Computed properties of NiCuAl2 (Imm2)

The starting structure is that of Al (P6_3/mmc), with 1/4 of the Al replaced by Ni and 1/4 of the Al replaced by Cu in one ordered arrangement.

How was it computed?
PBEsol: plane-wave DFT (VASP), gave the structure
PET-OMat-S: machine-learned potential, relaxed for itself

Computing times, on virtual CPUs of a shared server
Method | k-points | One run
PBEsol (VASP) | 14×14×14 | 3 min on 1 CPU
PET-OMat-S | n/a | under 1 s on 1 CPU
One run is the wall time to compute the 4-atom cell from scratch, at fixed geometry with those k-points, plus any analysis of its bands, orbitals and charges, which differs between methods.

The density of states is a broadened average over interpolated bands, and can be 20% or more from the value at the Fermi level itself. The properties listed below are for a state with no moment on Ni. The Fermi velocity is from interpolated bands, which at times puts it 10 to 20% too low.

Where are the atoms?
The crystal is orthorhombic, Imm2 (No. 44), with a = 2.753 Å, b = 7.774 Å, c = 4.745 Å. Its sites are Al 4d (0, 0.257, 0.332); Ni 2a (0, 0, 0.661); Cu 2b (1/2, 0, 0.175).

What is known of its stability?
At 0 K, PET-OMat-S finds no imaginary vibration in a supercell of 64 atoms.

What does the calculation predict?
Formation energy (eV/atom): PBEsol gives −0.315, PET-OMat-S gives −0.322
Volume per atom (Å³): PBEsol gives 12.69, PET-OMat-S gives 12.99
Bulk modulus (GPa): PET-OMat-S gives 119
Density of states at E_F (states/eV per atom): PBEsol gives 0.38
Mean Fermi velocity (10⁵ m/s): PBEsol gives 6.8

It has no band gap in PBEsol. The force field EAM has no result, as it relaxes the parent to another structure.